Crystal record: Ta3Mo3C4 (P3m1)

The starting structure is that of Ta3C2 (P-3m1), with half of the Ta replaced by Mo in one ordered arrangement.

VASP relaxed the cell in PBE, with PBE PAW potentials (C, Mo_sv, Ta_pv), a 520 eV cutoff, Gaussian smearing of 0.1 eV. A copy was also relaxed with the machine-learned potential PET-OMat-S.

Computing times, on virtual CPUs of a shared server
Method | k-points | One run
PBE (VASP) | 11×11×1 | 4.7 min on 4 CPUs
PET-OMat-S | n/a | under 1 s on 1 CPU
One run is the wall time to compute the 20-atom cell from scratch, at fixed geometry with those k-points, plus any analysis of its bands, orbitals and charges, which differs between methods.

A machine-learned potential finds that this structure, once disturbed, distorts and gains at least 15 meV per atom. The density of states is a broadened average over interpolated bands, and can be 20% or more from the value at the Fermi level itself. The formation energy's elemental references include diamond-cubic C. The k-mesh alone can make changes of about 3% in the density of states, so its trend here is hardly resolved.

The crystal is trigonal (P3m1). Its primitive cell in POSCAR format:
Ta3Mo3C4
1.0
-1.5584 2.6992 0
-1.5584 -2.6992 0
0 0 29.3959
C Mo Ta
8 6 6
Direct
0.6667 0.3333 0.9172
0.3333 0.6667 0.2405
0 0 0.5836
0.6667 0.3333 0.7573
0.3333 0.6667 0.0818
0 0 0.418
0.6667 0.3333 0.3284
0.3333 0.6667 0.6703
0 0 0.8775
0.6667 0.3333 0.2058
0 0 0.7158
0.3333 0.6667 0.9555
0 0 0.2844
0.6667 0.3333 0.6259
0.3333 0.6667 0.5442
0.3333 0.6667 0.7975
0 0 0.1233
0.6667 0.3333 0.4595
0.6667 0.3333 0.0391
0.3333 0.6667 0.3744

At 0 K, PET-OMat-S finds it unstable against strain.

Property | Method and value
Formation energy (eV/atom) | PBE gives −0.308, PET-OMat-S gives −0.315
Volume per atom (Å³) | PBE gives 12.36, PET-OMat-S gives 12.33
Density of states within 0.4 eV of E_F (states/eV per atom) | PBE gives 0.48

It has no band gap in PBE, and the states at the Fermi level are mainly Mo d and Ta d.